Relaxed structures: TaNb14C6N9

A second Ta atom was put on Nb sites at different distances from the first, in Ta-doped Nb5C2N3. All runs used one cell of 30 atoms, in which the atoms and the lattice relaxed.

TaNb14C6N9 (Cm), relaxed in r2SCAN:
{"group": "Cm", "cell": {"a": 7.725, "b": 8.98, "c": 10.026, "beta": 106.73}, "sites": [["C", "2a", 0.1973, 0, 0.131], ["C", "2a", 0.3003, 0.5, 0.5336], ["C", "4b", 0.1975, 0.3333, 0.1312], ["C", "4b", 0.2978, 0.1659, 0.5331], ["N", "2a", 0.0035, 0, 0.3365], ["N", "2a", 0.1017, 0.5, 0.7355], ["N", "2a", 0.3998, 0, 0.932], ["N", "4b", 0.0026, 0.3333, 0.335], ["N", "4b", 0.1017, 0.1653, 0.7346], ["N", "4b", 0.3997, 0.3333, 0.932], ["Nb", "2a", 0.1982, 0.5, 0.967], ["Nb", "2a", 0.3005, 0, 0.3672], ["Nb", "2a", 0.4001, 0.5, 0.7664], ["Nb", "2a", 0.4992, 0, 0.1657], ["Nb", "4b", 0.1012, 0.3335, 0.5667], ["Nb", "4b", 0.1983, 0.1666, 0.9668], ["Nb", "4b", 0.3001, 0.333, 0.3674], ["Nb", "4b", 0.4006, 0.1666, 0.7663], ["Nb", "4b", 0.4993, 0.3334, 0.1659], ["Ta", "2a", 0.1017, 0, 0.5669]]}

TaNb14C6N9 (Cm), relaxed in PBE:
{"group": "Cm", "cell": {"a": 7.744, "b": 8.997, "c": 10.051, "beta": 106.76}, "sites": [["C", "2a", 0.1976, 0, 0.1311], ["C", "2a", 0.3001, 0.5, 0.5337], ["C", "4b", 0.1977, 0.3333, 0.1313], ["C", "4b", 0.2981, 0.1661, 0.5332], ["N", "2a", 0.0033, 0, 0.3362], ["N", "2a", 0.1015, 0.5, 0.7353], ["N", "2a", 0.3998, 0, 0.9321], ["N", "4b", 0.0024, 0.3333, 0.3349], ["N", "4b", 0.1015, 0.1654, 0.7346], ["N", "4b", 0.3998, 0.3333, 0.9321], ["Nb", "2a", 0.1984, 0.5, 0.967], ["Nb", "2a", 0.3005, 0, 0.3671], ["Nb", "2a", 0.4, 0.5, 0.7665], ["Nb", "2a", 0.4994, 0, 0.1658], ["Nb", "4b", 0.1009, 0.3336, 0.5666], ["Nb", "4b", 0.1985, 0.1666, 0.9669], ["Nb", "4b", 0.3001, 0.333, 0.3673], ["Nb", "4b", 0.4006, 0.1666, 0.7664], ["Nb", "4b", 0.4994, 0.3334, 0.166], ["Ta", "2a", 0.1014, 0, 0.5668]]}

Ta2Nb13C6N9 (Cm), close pair, relaxed in r2SCAN:
{"group": "Cm", "cell": {"a": 7.723, "b": 8.979, "c": 10.027, "beta": 106.74}, "sites": [["C", "2a", 0.1982, 0, 0.1321], ["C", "2a", 0.3002, 0.5, 0.5336], ["C", "4b", 0.1977, 0.3332, 0.1312], ["C", "4b", 0.2974, 0.1652, 0.5322], ["N", "2a", 0.0053, 0, 0.337], ["N", "2a", 0.1016, 0.5, 0.7354], ["N", "2a", 0.3997, 0, 0.9318], ["N", "4b", 0.0014, 0.3348, 0.335], ["N", "4b", 0.1017, 0.1653, 0.7347], ["N", "4b", 0.3997, 0.3332, 0.932], ["Nb", "2a", 0.1983, 0.5, 0.9668], ["Nb", "2a", 0.4, 0.5, 0.7664], ["Nb", "2a", 0.4996, 0, 0.1656], ["Nb", "4b", 0.1015, 0.3335, 0.5668], ["Nb", "4b", 0.1983, 0.1665, 0.9669], ["Nb", "4b", 0.2999, 0.3332, 0.3673], ["Nb", "4b", 0.4006, 0.1666, 0.7662], ["Nb", "4b", 0.4993, 0.3331, 0.166], ["Ta", "2a", 0.1015, 0, 0.5671], ["Ta", "2a", 0.3004, 0, 0.3673]]}

Ta2Nb13C6N9 (Cm), close pair, relaxed in PBE:
{"group": "Cm", "cell": {"a": 7.743, "b": 8.996, "c": 10.054, "beta": 106.79}, "sites": [["C", "2a", 0.1983, 0, 0.132], ["C", "2a", 0.3, 0.5, 0.5337], ["C", "4b", 0.1978, 0.3332, 0.1313], ["C", "4b", 0.2978, 0.1655, 0.5325], ["N", "2a", 0.0047, 0, 0.3366], ["N", "2a", 0.1014, 0.5, 0.7352], ["N", "2a", 0.3997, 0, 0.9319], ["N", "4b", 0.0015, 0.3346, 0.3349], ["N", "4b", 0.1015, 0.1655, 0.7347], ["N", "4b", 0.3997, 0.3332, 0.9322], ["Nb", "2a", 0.1985, 0.5, 0.9669], ["Nb", "2a", 0.3999, 0.5, 0.7665], ["Nb", "2a", 0.4998, 0, 0.1656], ["Nb", "4b", 0.1013, 0.3335, 0.5668], ["Nb", "4b", 0.1985, 0.1665, 0.9669], ["Nb", "4b", 0.2999, 0.3332, 0.3672], ["Nb", "4b", 0.4005, 0.1667, 0.7663], ["Nb", "4b", 0.4994, 0.3331, 0.166], ["Ta", "2a", 0.1011, 0, 0.567], ["Ta", "2a", 0.3005, 0, 0.3672]]}

Ta2Nb13C6N9 (P1), middle pair, relaxed in r2SCAN:
30
Lattice="-3.8611 -4.4896 -0.0375 3.8608 -4.4894 0.0374 -2.9826 0.0001 9.5734" pbc="T T T"
Nb 2.232 -5.987 0.341
Nb -1.628 -4.488 0.303
Ta 2.233 -2.993 0.339
N 0.556 -7.482 0.654
N 0.581 -4.476 0.659
N 0.582 -1.51 0.659
Nb 0.07 -5.981 2.244
Nb -3.787 -4.493 2.206
Nb 0.066 -2.994 2.246
N -1.58 -7.495 2.518
N -1.576 -4.489 2.525
N -1.578 -1.485 2.533
Nb -2.075 -5.984 4.14
Nb -2.076 -2.994 4.142
Ta 1.783 -4.489 4.175
C -3.71 -4.49 4.442
C 0.168 -5.979 4.485
C 0.169 -2.999 4.487
Nb -4.204 -5.988 6.034
Nb -4.203 -2.99 6.033
Nb -0.346 -4.49 6.074
N -2.004 -5.985 6.365
N 1.855 -4.49 6.388
N -2.003 -2.993 6.367
Nb -2.48 -7.483 7.983
Nb -2.484 -4.489 7.986
Nb -2.484 -1.497 7.984
C -4.116 -5.994 8.31
C -4.116 -2.993 8.302
C -0.254 -4.482 8.35

Ta2Nb13C6N9 (P1), middle pair, relaxed in PBE:
30
Lattice="-3.8711 -4.4983 -0.0362 3.871 -4.4982 0.036 -2.994 0.0001 9.5978" pbc="T T T"
Nb 2.236 -5.999 0.341
Nb -1.634 -4.497 0.304
Ta 2.237 -2.999 0.338
N 0.56 -7.496 0.654
N 0.58 -4.487 0.66
N 0.581 -1.512 0.659
Nb 0.07 -5.993 2.25
Nb -3.796 -4.502 2.213
Nb 0.066 -2.999 2.252
N -1.584 -7.508 2.527
N -1.58 -4.498 2.534
N -1.582 -1.489 2.54
Nb -2.08 -5.996 4.152
Ta 1.788 -4.498 4.186
Nb -2.08 -3.001 4.154
C 0.165 -5.992 4.495
C -3.72 -4.499 4.454
C 0.165 -3.004 4.497
Nb -4.217 -6 6.052
Nb -0.35 -4.499 6.09
Nb -4.216 -2.996 6.051
N -2.011 -5.997 6.382
N 1.858 -4.499 6.406
N -2.01 -2.999 6.384
Nb -2.49 -7.498 8.002
Nb -2.495 -4.498 8.004
Nb -2.494 -1.499 8.003
C -4.131 -6.004 8.33
C -4.131 -2.998 8.323
C -0.259 -4.493 8.368

Ta2Nb13C6N9 (Cm), far pair, relaxed in r2SCAN:
{"group": "Cm", "cell": {"a": 7.722, "b": 8.979, "c": 10.027, "beta": 106.75}, "sites": [["C", "2a", 0.1973, 0, 0.131], ["C", "2a", 0.3002, 0.5, 0.5334], ["C", "4b", 0.1971, 0.3341, 0.1304], ["C", "4b", 0.2978, 0.166, 0.5331], ["N", "2a", 0.0034, 0, 0.3365], ["N", "2a", 0.1027, 0.5, 0.737], ["N", "2a", 0.4019, 0, 0.9325], ["N", "4b", 0.0026, 0.3332, 0.3351], ["N", "4b", 0.1018, 0.1652, 0.7346], ["N", "4b", 0.3984, 0.3347, 0.9319], ["Nb", "2a", 0.3003, 0, 0.3672], ["Nb", "2a", 0.4006, 0.5, 0.7662], ["Nb", "2a", 0.499, 0, 0.1659], ["Nb", "4b", 0.1014, 0.3335, 0.5668], ["Nb", "4b", 0.1981, 0.1665, 0.9667], ["Nb", "4b", 0.3, 0.333, 0.3673], ["Nb", "4b", 0.4006, 0.167, 0.7664], ["Nb", "4b", 0.4995, 0.3334, 0.166], ["Ta", "2a", 0.1019, 0, 0.5668], ["Ta", "2a", 0.198, 0.5, 0.967]]}

Ta2Nb13C6N9 (Cm), far pair, relaxed in PBE:
{"group": "Cm", "cell": {"a": 7.743, "b": 8.996, "c": 10.054, "beta": 106.79}, "sites": [["C", "2a", 0.1975, 0, 0.1311], ["C", "2a", 0.3, 0.5, 0.5335], ["C", "4b", 0.1973, 0.3339, 0.1306], ["C", "4b", 0.2981, 0.1662, 0.5332], ["N", "2a", 0.0031, 0, 0.3361], ["N", "2a", 0.1024, 0.5, 0.7366], ["N", "2a", 0.4016, 0, 0.9325], ["N", "4b", 0.0025, 0.3332, 0.335], ["N", "4b", 0.1016, 0.1654, 0.7346], ["N", "4b", 0.3987, 0.3345, 0.9321], ["Nb", "2a", 0.3004, 0, 0.3671], ["Nb", "2a", 0.4005, 0.5, 0.7662], ["Nb", "2a", 0.4992, 0, 0.1661], ["Nb", "4b", 0.101, 0.3336, 0.5666], ["Nb", "4b", 0.1983, 0.1664, 0.9667], ["Nb", "4b", 0.3, 0.333, 0.3672], ["Nb", "4b", 0.4005, 0.1671, 0.7663], ["Nb", "4b", 0.4997, 0.3334, 0.1662], ["Ta", "2a", 0.1015, 0, 0.5666], ["Ta", "2a", 0.1982, 0.5, 0.9671]]}
